Relaxed structures: ZrTiSi4

Hydrostatic pressure was applied to ZrTiSi4. The atoms and the lattice relaxed at each pressure.

ZrTiSi4 (Amm2), at 4 GPa, relaxed in PBEsol (VASP):
{"group": "Amm2", "cell": {"a": 3.584, "b": 3.567, "c": 13.821}, "sites": [["Si", "2a", 0, 0, 0.2569], ["Si", "2a", 0, 0, 0.5485], ["Si", "2b", 0.5, 0, 0.4341], ["Si", "2b", 0.5, 0, 0.7571], ["Ti", "2a", 0, 0, 0.8984], ["Zr", "2b", 0.5, 0, 0.105]]}

ZrTiSi4 (Amm2), at 8 GPa, relaxed in PBEsol (VASP):
{"group": "Amm2", "cell": {"a": 3.562, "b": 3.542, "c": 13.654}, "sites": [["Si", "2a", 0, 0, 0.2569], ["Si", "2a", 0, 0, 0.5491], ["Si", "2b", 0.5, 0, 0.4334], ["Si", "2b", 0.5, 0, 0.7572], ["Ti", "2a", 0, 0, 0.8989], ["Zr", "2b", 0.5, 0, 0.1046]]}

ZrTiSi4 (Amm2), at 12 GPa, relaxed in PBEsol (VASP):
{"group": "Amm2", "cell": {"a": 3.542, "b": 3.521, "c": 13.503}, "sites": [["Si", "2a", 0, 0, 0.4503], ["Si", "2a", 0, 0, 0.7431], ["Si", "2b", 0.5, 0, 0.2428], ["Si", "2b", 0.5, 0, 0.5672], ["Ti", "2a", 0, 0, 0.1007], ["Zr", "2b", 0.5, 0, 0.8959]]}
